Relaxed structures: Ti6V7

One point defect at a time was put into Ti6V7: Ti vacancy (15-fold site); Ti vacancy (14-fold site). The perfect cell has 52 atoms. Its lattice was held, and the atoms relaxed.

Ti6V7 (R-3m), relaxed in r2SCAN:
{"group": "R-3m", "cell": {"a": 4.921, "c": 28.116}, "sites": [["Ti", "6c", 0, 0, 0.1665], ["Ti", "6c", 0, 0, 0.3512], ["Ti", "6c", 0, 0, 0.4572], ["V", "3a", 0, 0, 0], ["V", "18h", 0.0032, 0.5016, 0.408]]}

Ti6V7 (R-3m), relaxed in PBEsol:
{"group": "R-3m", "cell": {"a": 4.904, "c": 27.517}, "sites": [["Ti", "6c", 0, 0, 0.1663], ["Ti", "6c", 0, 0, 0.3509], ["Ti", "6c", 0, 0, 0.4565], ["V", "3a", 0, 0, 0], ["V", "18h", 0.0048, 0.5024, 0.4079]]}

Ti6V7 (R-3m), relaxed in r2SCAN+D3(BJ):
{"group": "R-3m", "cell": {"a": 4.883, "c": 27.897}, "sites": [["Ti", "6c", 0, 0, 0.1665], ["Ti", "6c", 0, 0, 0.3512], ["Ti", "6c", 0, 0, 0.4576], ["V", "3a", 0, 0, 0], ["V", "18h", 0.0036, 0.5018, 0.4081]]}

A neutral Ti vacancy (15-fold site) in Ti6V7 (R-3m), 52-atom cell, relaxed in r2SCAN:
{"group": "R3m", "cell": {"a": 9.842, "c": 28.116}, "sites": [["Ti", "3a", 0, 0, 0.3546], ["Ti", "3a", 0, 0, 0.457], ["Ti", "3a", 0, 0, 0.5419], ["Ti", "3a", 0, 0, 0.6448], ["Ti", "3a", 0, 0, 0.8341], ["Ti", "9b", 0.0036, 0.5018, 0.3502], ["Ti", "9b", 0.0047, 0.5024, 0.8326], ["Ti", "9b", 0.0089, 0.5044, 0.5451], ["Ti", "9b", 0.0107, 0.5054, 0.4552], ["Ti", "9b", 0.1682, 0.3364, 0.9835], ["Ti", "9b", 0.1688, 0.3376, 0.5001], ["V", "3a", 0, 0, 0.0025], ["V", "9b", 0.0016, 0.5008, 0.9999], ["V", "9b", 0.0826, 0.1652, 0.2637], ["V", "9b", 0.088, 0.176, 0.0707], ["V", "9b", 0.1642, 0.0821, 0.7387], ["V", "9b", 0.1685, 0.0842, 0.9277], ["V", "18c", 0.0782, 0.4109, 0.0775], ["V", "18c", 0.0793, 0.4119, 0.2553]]}

A neutral Ti vacancy (15-fold site) in Ti6V7 (R-3m), 52-atom cell, relaxed in PBEsol:
{"group": "R3m", "cell": {"a": 9.808, "c": 27.517}, "sites": [["Ti", "3a", 0, 0, 0.1659], ["Ti", "3a", 0, 0, 0.3547], ["Ti", "3a", 0, 0, 0.458], ["Ti", "3a", 0, 0, 0.5435], ["Ti", "3a", 0, 0, 0.6464], ["Ti", "9b", 0.0011, 0.5006, 0.3498], ["Ti", "9b", 0.0017, 0.5009, 0.8337], ["Ti", "9b", 0.1678, 0.3355, 0.9831], ["Ti", "9b", 0.1702, 0.3404, 0.5002], ["Ti", "9b", 0.1703, 0.3407, 0.7883], ["Ti", "9b", 0.1734, 0.3469, 0.8783], ["V", "3a", 0, 0, 0.9973], ["V", "9b", 0.0823, 0.1646, 0.2609], ["V", "9b", 0.0838, 0.1676, 0.0732], ["V", "9b", 0.1655, 0.0827, 0.7367], ["V", "9b", 0.1676, 0.3351, 0.3337], ["V", "9b", 0.1735, 0.0868, 0.9272], ["V", "18c", 0.0026, 0.2547, 0.59], ["V", "18c", 0.0822, 0.4136, 0.0775]]}

A neutral Ti vacancy (15-fold site) in Ti6V7 (R-3m), 52-atom cell, relaxed in r2SCAN+D3(BJ):
{"group": "R3m", "cell": {"a": 9.765, "c": 27.897}, "sites": [["Ti", "3a", 0, 0, 0.3544], ["Ti", "3a", 0, 0, 0.4575], ["Ti", "3a", 0, 0, 0.5416], ["Ti", "3a", 0, 0, 0.645], ["Ti", "3a", 0, 0, 0.8342], ["Ti", "9b", 0.0044, 0.5022, 0.3503], ["Ti", "9b", 0.0084, 0.5042, 0.4561], ["Ti", "9b", 0.0085, 0.5043, 0.8326], ["Ti", "9b", 0.0095, 0.5048, 0.5443], ["Ti", "9b", 0.1683, 0.3366, 0.5002], ["Ti", "9b", 0.1685, 0.337, 0.9833], ["V", "3a", 0, 0, 0.0024], ["V", "9b", 0.0017, 0.5009, 0], ["V", "9b", 0.0818, 0.1635, 0.2621], ["V", "9b", 0.0876, 0.1753, 0.0711], ["V", "9b", 0.1635, 0.0817, 0.7395], ["V", "9b", 0.1696, 0.0848, 0.9276], ["V", "18c", 0.0781, 0.4109, 0.0773], ["V", "18c", 0.0798, 0.4116, 0.2555]]}

A neutral Ti vacancy (14-fold site) in Ti6V7 (R-3m), 52-atom cell, relaxed in r2SCAN:
{"group": "R3m", "cell": {"a": 9.842, "c": 28.116}, "sites": [["Ti", "3a", 0, 0, 0.01], ["Ti", "3a", 0, 0, 0.1466], ["Ti", "3a", 0, 0, 0.3344], ["Ti", "3a", 0, 0, 0.6707], ["Ti", "3a", 0, 0, 0.8526], ["Ti", "9b", 0.0003, 0.5002, 0.8513], ["Ti", "9b", 0.0003, 0.5002, 0.1508], ["Ti", "9b", 0.0011, 0.5005, 0.0458], ["Ti", "9b", 0.0122, 0.5061, 0.3346], ["Ti", "9b", 0.1669, 0.3339, 0.2901], ["Ti", "9b", 0.172, 0.344, 0.0001], ["V", "3a", 0, 0, 0.5017], ["V", "9b", 0.0864, 0.1727, 0.5746], ["V", "9b", 0.0865, 0.1729, 0.764], ["V", "9b", 0.1675, 0.335, 0.8334], ["V", "9b", 0.1684, 0.0842, 0.4268], ["V", "9b", 0.1725, 0.0862, 0.2375], ["V", "18c", 0.0062, 0.2412, 0.0877], ["V", "18c", 0.0921, 0.4221, 0.579]]}

A neutral Ti vacancy (14-fold site) in Ti6V7 (R-3m), 52-atom cell, relaxed in PBEsol:
{"group": "R3m", "cell": {"a": 9.808, "c": 27.517}, "sites": [["Ti", "3a", 0, 0, 0.1458], ["Ti", "3a", 0, 0, 0.33], ["Ti", "3a", 0, 0, 0.6665], ["Ti", "3a", 0, 0, 0.8544], ["Ti", "3a", 0, 0, 0.9908], ["Ti", "9b", 0.0004, 0.5002, 0.0441], ["Ti", "9b", 0.0008, 0.5004, 0.8489], ["Ti", "9b", 0.0108, 0.5054, 0.3335], ["Ti", "9b", 0.167, 0.3341, 0.2871], ["Ti", "9b", 0.1672, 0.3345, 0.4826], ["Ti", "9b", 0.1724, 0.3448, 0.9984], ["V", "3a", 0, 0, 0.4986], ["V", "9b", 0.0009, 0.5005, 0.4996], ["V", "9b", 0.0845, 0.169, 0.5735], ["V", "9b", 0.0851, 0.1703, 0.7624], ["V", "9b", 0.1708, 0.0854, 0.2361], ["V", "9b", 0.1718, 0.0859, 0.4252], ["V", "18c", 0.0039, 0.245, 0.0871], ["V", "18c", 0.0957, 0.4234, 0.579]]}

A neutral Ti vacancy (14-fold site) in Ti6V7 (R-3m), 52-atom cell, relaxed in r2SCAN+D3(BJ):
{"group": "R3m", "cell": {"a": 9.765, "c": 27.897}, "sites": [["Ti", "3a", 0, 0, 0.1703], ["Ti", "3a", 0, 0, 0.3528], ["Ti", "3a", 0, 0, 0.507], ["Ti", "3a", 0, 0, 0.6472], ["Ti", "3a", 0, 0, 0.8338], ["Ti", "9b", 0.0005, 0.5002, 0.6507], ["Ti", "9b", 0.001, 0.5005, 0.5453], ["Ti", "9b", 0.0119, 0.506, 0.8347], ["Ti", "9b", 0.1667, 0.3334, 0.6846], ["Ti", "9b", 0.1669, 0.3338, 0.7903], ["Ti", "9b", 0.1722, 0.3445, 0.5001], ["V", "3a", 0, 0, 0.0015], ["V", "9b", 0.086, 0.1719, 0.0751], ["V", "9b", 0.0866, 0.1731, 0.2638], ["V", "9b", 0.1672, 0.3343, 0.3337], ["V", "9b", 0.1692, 0.0846, 0.9266], ["V", "9b", 0.1728, 0.0864, 0.7377], ["V", "18c", 0.0062, 0.2403, 0.5876], ["V", "18c", 0.0958, 0.4248, 0.0796]]}
